Relaxed structures: Ti4TaNbRu6

One point defect at a time was put into Ti4TaNbRu6: Ta-on-Ti antisite (site 3 of 4); Ta-on-Ru antisite (next to 2 Nb and 6 Ti). The perfect cell has 24 atoms. Its lattice was held, and the atoms relaxed.

Ti4TaNbRu6 (I4mm), relaxed in PBE (VASP):
{"group": "I4mm", "cell": {"a": 4.4, "c": 18.683}, "sites": [["Nb", "2a", 0, 0, 0.8322], ["Ru", "4b", 0, 0.5, 0.0844], ["Ru", "4b", 0, 0.5, 0.2485], ["Ru", "4b", 0, 0.5, 0.4172], ["Ta", "2a", 0, 0, 0.5008], ["Ti", "2a", 0, 0, 0.0013], ["Ti", "2a", 0, 0, 0.1669], ["Ti", "2a", 0, 0, 0.3317], ["Ti", "2a", 0, 0, 0.667]]}

A neutral Ta-on-Ti antisite (site 3 of 4) in Ti4TaNbRu6 (I4mm), 24-atom cell, relaxed in PBE (VASP):
24
Lattice="-4.4004 4.4004 0 -4.4004 -4.4004 0 -2.2002 -2.2002 9.3413" pbc="T T T"
Ru -4.399 -2.202 1.547
Ru -6.602 0.002 1.547
Ru -2.199 -0.002 1.547
Ru -4.402 2.202 1.547
Nb -4.4 -4.4 3.126
Ti -6.601 -2.2 3.13
Ti -2.2 -2.2 3.129
Nb -4.4 0 3.122
Ru -4.387 -2.2 4.691
Ru -6.6 0.013 4.691
Ru -2.2 -0.013 4.691
Ru -4.414 2.2 4.691
Ti -4.4 -4.4 6.222
Ta -6.601 -2.2 6.223
Ti -2.2 -2.2 6.224
Ti -4.4 0 6.222
Ru -6.601 -4.412 7.773
Ru -8.812 -2.2 7.773
Ru -4.389 -2.2 7.773
Ru -6.601 0.011 7.773
Ta -4.4 -4.4 9.334
Ti -6.601 -2.2 9.332
Ti -2.2 -2.2 9.332
Ta -4.4 0 9.338

A neutral Ta-on-Ru antisite (next to 2 Nb and 6 Ti) in Ti4TaNbRu6 (I4mm), 24-atom cell, relaxed in PBE (VASP):
24
Lattice="-4.4004 4.4004 0 -4.4004 -4.4004 0 -2.2002 -2.2002 9.3413" pbc="T T T"
Ru -4.4 -2.2 1.534
Ru -6.601 0 1.548
Ru -2.2 0 1.54
Ru -4.4 2.2 1.521
Ti -6.589 -2.2 3.139
Ti -2.212 -2.201 3.139
Nb -8.801 -0.003 3.132
Nb -4.401 0.003 3.132
Ru -6.601 -4.4 4.697
Ta -8.801 -2.2 4.68
Ru -4.4 -2.2 4.695
Ru -6.601 0 4.697
Ti -4.4 -4.395 6.226
Ti -6.588 -2.199 6.228
Ti -2.213 -2.201 6.228
Ti -4.401 -0.006 6.226
Ru -6.601 -4.4 7.78
Ru -8.801 -2.2 7.796
Ru -4.4 -2.2 7.784
Ru -6.601 0 7.775
Ti -6.602 -2.202 9.312
Ti -2.199 -2.198 9.312
Ta -8.799 -0.001 9.328
Ta -4.402 0.001 9.328
